Relaxed structures: Nb3Te2

A uniaxial stress strained Nb3Te2 along [110]. Positive strain is tensile. The atoms and the rest of the lattice relaxed, so that the only stress is the imposed one.

Nb3Te2 (I4/mmm), relaxed in rev-vdW-DF2 (VASP):
{"group": "I4/mmm", "cell": {"a": 3.494, "c": 18.301}, "sites": [["Nb", "2a", 0, 0, 0], ["Nb", "4e", 0, 0, 0.4183], ["Te", "4e", 0, 0, 0.1642]]}

Nb3Te2 (I4/mmm), -1.5% uniaxial strain along [110], relaxed in r2SCAN+D3(BJ) (VASP):
{"group": "Fmmm", "cell": {"a": 4.861, "b": 4.952, "c": 18.302}, "sites": [["Nb", "4b", 0, 0, 0.5], ["Nb", "8i", 0, 0, 0.0825], ["Te", "8i", 0, 0, 0.3362]]}

Nb3Te2 (I4/mmm), -1.5% uniaxial strain along [110], relaxed in rev-vdW-DF2 (VASP):
{"group": "Fmmm", "cell": {"a": 4.867, "b": 4.959, "c": 18.379}, "sites": [["Nb", "4a", 0, 0, 0], ["Nb", "8i", 0, 0, 0.4185], ["Te", "8i", 0, 0, 0.1643]]}

Nb3Te2 (I4/mmm), -0.75% uniaxial strain along [110], relaxed in r2SCAN+D3(BJ) (VASP):
{"group": "Fmmm", "cell": {"a": 4.898, "b": 4.943, "c": 18.262}, "sites": [["Nb", "4a", 0, 0, 0], ["Nb", "8i", 0, 0, 0.4173], ["Te", "8i", 0, 0, 0.1638]]}

Nb3Te2 (I4/mmm), -0.75% uniaxial strain along [110], relaxed in rev-vdW-DF2 (VASP):
{"group": "Fmmm", "cell": {"a": 4.904, "b": 4.95, "c": 18.339}, "sites": [["Nb", "4b", 0, 0, 0.5], ["Nb", "8i", 0, 0, 0.0816], ["Te", "8i", 0, 0, 0.3358]]}

Nb3Te2 (I4/mmm), +0.75% uniaxial strain along [110], relaxed in r2SCAN+D3(BJ) (VASP):
{"group": "Fmmm", "cell": {"a": 4.926, "b": 4.972, "c": 18.191}, "sites": [["Nb", "4a", 0, 0, 0], ["Nb", "8i", 0, 0, 0.4171], ["Te", "8i", 0, 0, 0.1636]]}

Nb3Te2 (I4/mmm), +0.75% uniaxial strain along [110], relaxed in rev-vdW-DF2 (VASP):
{"group": "Fmmm", "cell": {"a": 4.932, "b": 4.978, "c": 18.267}, "sites": [["Nb", "4a", 0, 0, 0], ["Nb", "8i", 0, 0, 0.4182], ["Te", "8i", 0, 0, 0.1642]]}

Nb3Te2 (I4/mmm), +1.5% uniaxial strain along [110], relaxed in r2SCAN+D3(BJ) (VASP):
{"group": "Fmmm", "cell": {"a": 4.917, "b": 5.009, "c": 18.162}, "sites": [["Nb", "4a", 0, 0, 0], ["Nb", "8i", 0, 0, 0.417], ["Te", "8i", 0, 0, 0.1636]]}

Nb3Te2 (I4/mmm), +1.5% uniaxial strain along [110], relaxed in rev-vdW-DF2 (VASP):
{"group": "Fmmm", "cell": {"a": 4.924, "b": 5.015, "c": 18.231}, "sites": [["Nb", "4a", 0, 0, 0], ["Nb", "8i", 0, 0, 0.4181], ["Te", "8i", 0, 0, 0.1641]]}

Nb3Te2 (I4/mmm), +1.5% uniaxial strain along [110], other dimensions held, relaxed in r2SCAN+D3(BJ) (VASP):
{"group": "Fmmm", "cell": {"a": 4.935, "b": 5.009, "c": 18.224}, "sites": [["Nb", "4a", 0, 0, 0], ["Nb", "8i", 0, 0, 0.4173], ["Te", "8i", 0, 0, 0.163]]}

Nb3Te2 (I4/mmm), +1.5% uniaxial strain along [110], other dimensions held, relaxed in rev-vdW-DF2 (VASP):
{"group": "Fmmm", "cell": {"a": 4.941, "b": 5.015, "c": 18.302}, "sites": [["Nb", "4a", 0, 0, 0], ["Nb", "8i", 0, 0, 0.4185], ["Te", "8i", 0, 0, 0.1635]]}
